Relaxed structures: Ta2O5

In Ta2O5, every O atom was replaced by S or Se. Each began in the structure of Ta2O5, and the atoms and the lattice relaxed within its symmetry.

Ta2S5 (C2/c), relaxed in r2SCAN+D3(BJ)-ATM:
{"group": "C2/c", "cell": {"a": 15.082, "b": 6.158, "c": 6.628, "beta": 105.06}, "sites": [["S", "4e", 0, 0.0863, 0.25], ["S", "8f", 0.1006, 0.4104, 0.9657], ["S", "8f", 0.2016, 0.0892, 0.6472], ["Ta", "8f", 0.1417, 0.2806, 0.3316]]}

Ta2Se5 (C2/c), relaxed in r2SCAN+D3(BJ)-ATM:
{"group": "C2/c", "cell": {"a": 15.676, "b": 6.482, "c": 6.862, "beta": 104.26}, "sites": [["Se", "4e", 0, 0.0855, 0.25], ["Se", "8f", 0.1002, 0.4118, 0.9628], ["Se", "8f", 0.1991, 0.0928, 0.6574], ["Ta", "8f", 0.1444, 0.2757, 0.3292]]}

Ta2Se5 (C2/c), relaxed in HSE06:
{"group": "C2/c", "cell": {"a": 15.693, "b": 6.573, "c": 6.965, "beta": 104.91}, "sites": [["Se", "4e", 0, 0.0912, 0.25], ["Se", "8f", 0.0999, 0.4118, 0.97], ["Se", "8f", 0.2001, 0.0928, 0.6537], ["Ta", "8f", 0.1437, 0.2837, 0.3402]]}
